Relaxed structures: Pb4SSeTe2

In Pb4SSeTe2, every Pb atom was replaced by Ge or Sn. Each began in the structure of Pb4SSeTe2, and the atoms and the lattice relaxed within its symmetry.

Pb4SSeTe2 (R-3m), relaxed in B3LYP+SOC (our DFT code):
{"group": "R-3m", "cell": {"a": 4.535, "c": 44.482}, "sites": [["Pb", "6c", 0, 0, 0.1297], ["Pb", "6c", 0, 0, 0.3731], ["S", "3b", 0, 0, 0.5], ["Se", "3a", 0, 0, 0], ["Te", "6c", 0, 0, 0.2486]]}

Ge4SSeTe2 (R-3m), unstable to distortion according to a learned potential, relaxed in PBEsol (our DFT code):
{"group": "R-3m", "cell": {"a": 4.023, "c": 39.161}, "sites": [["Ge", "6c", 0, 0, 0.1306], ["Ge", "6c", 0, 0, 0.3731], ["S", "3b", 0, 0, 0.5], ["Se", "3a", 0, 0, 0], ["Te", "6c", 0, 0, 0.2481]]}

Ge4SSeTe2 (R-3m), unstable to distortion according to a learned potential, relaxed in r2SCAN+rVV10 (our DFT code):
{"group": "R-3m", "cell": {"a": 4.049, "c": 39.401}, "sites": [["Ge", "6c", 0, 0, 0.1302], ["Ge", "6c", 0, 0, 0.3732], ["S", "3b", 0, 0, 0.5], ["Se", "3a", 0, 0, 0], ["Te", "6c", 0, 0, 0.2483]]}

Ge4SSeTe2 (R-3m), unstable to distortion according to a learned potential, relaxed in B3LYP+SOC (our DFT code):
{"group": "R-3m", "cell": {"a": 4.169, "c": 40.74}, "sites": [["Ge", "6c", 0, 0, 0.1298], ["Ge", "6c", 0, 0, 0.3732], ["S", "3b", 0, 0, 0.5], ["Se", "3a", 0, 0, 0], ["Te", "6c", 0, 0, 0.2485]]}

Ge4SSeTe2 (R-3m), unstable to distortion according to a learned potential, relaxed in LDA (CP2K):
{"group": "R-3m", "cell": {"a": 4.003, "c": 38.916}, "sites": [["Ge", "6c", 0, 0, 0.1306], ["Ge", "6c", 0, 0, 0.373], ["S", "3b", 0, 0, 0.5], ["Se", "3a", 0, 0, 0], ["Te", "6c", 0, 0, 0.2481]]}

Sn4SSeTe2 (R-3m), relaxed in r2SCAN+rVV10 (our DFT code):
{"group": "R-3m", "cell": {"a": 4.325, "c": 42.054}, "sites": [["S", "3b", 0, 0, 0.5], ["Se", "3a", 0, 0, 0], ["Sn", "6c", 0, 0, 0.1304], ["Sn", "6c", 0, 0, 0.3731], ["Te", "6c", 0, 0, 0.2482]]}

Sn4SSeTe2 (R-3m), relaxed in B3LYP+SOC (our DFT code):
{"group": "R-3m", "cell": {"a": 4.444, "c": 43.527}, "sites": [["S", "3b", 0, 0, 0.5], ["Se", "3a", 0, 0, 0], ["Sn", "6c", 0, 0, 0.1298], ["Sn", "6c", 0, 0, 0.3731], ["Te", "6c", 0, 0, 0.2485]]}

Sn4SSeTe2 (R-3m), relaxed in LDA (CP2K):
{"group": "R-3m", "cell": {"a": 4.268, "c": 41.466}, "sites": [["S", "3b", 0, 0, 0.5], ["Se", "3a", 0, 0, 0], ["Sn", "6c", 0, 0, 0.1305], ["Sn", "6c", 0, 0, 0.373], ["Te", "6c", 0, 0, 0.2482]]}

Sn4SSeTe2 (R-3m), held on the lattice of Pb4SSeTe2, relaxed in r2SCAN (our DFT code):
{"group": "R-3m", "cell": {"a": 4.457, "c": 43.626}, "sites": [["S", "3b", 0, 0, 0.5], ["Se", "3a", 0, 0, 0], ["Sn", "6c", 0, 0, 0.13], ["Sn", "6c", 0, 0, 0.3731], ["Te", "6c", 0, 0, 0.2484]]}

Sn4SSeTe2 (R-3m), held on the lattice of Pb4SSeTe2, relaxed in PBEsol (our DFT code):
{"group": "R-3m", "cell": {"a": 4.398, "c": 43.041}, "sites": [["S", "3b", 0, 0, 0.5], ["Se", "3a", 0, 0, 0], ["Sn", "6c", 0, 0, 0.1303], ["Sn", "6c", 0, 0, 0.3731], ["Te", "6c", 0, 0, 0.2483]]}

Sn4SSeTe2 (R-3m), held on the lattice of Pb4SSeTe2, relaxed in r2SCAN+rVV10 (our DFT code):
{"group": "R-3m", "cell": {"a": 4.431, "c": 43.302}, "sites": [["S", "3b", 0, 0, 0.5], ["Se", "3a", 0, 0, 0], ["Sn", "6c", 0, 0, 0.1301], ["Sn", "6c", 0, 0, 0.3731], ["Te", "6c", 0, 0, 0.2484]]}

Sn4SSeTe2 (R-3m), held on the lattice of Pb4SSeTe2, relaxed in B3LYP+SOC (our DFT code):
{"group": "R-3m", "cell": {"a": 4.534, "c": 44.489}, "sites": [["S", "3b", 0, 0, 0.5], ["Se", "3a", 0, 0, 0], ["Sn", "6c", 0, 0, 0.1297], ["Sn", "6c", 0, 0, 0.3731], ["Te", "6c", 0, 0, 0.2486]]}

Sn4SSeTe2 (R-3m), held on the lattice of Pb4SSeTe2, relaxed in LDA (CP2K):
{"group": "R-3m", "cell": {"a": 4.337, "c": 42.364}, "sites": [["S", "3b", 0, 0, 0.5], ["Se", "3a", 0, 0, 0], ["Sn", "6c", 0, 0, 0.1303], ["Sn", "6c", 0, 0, 0.373], ["Te", "6c", 0, 0, 0.2483]]}
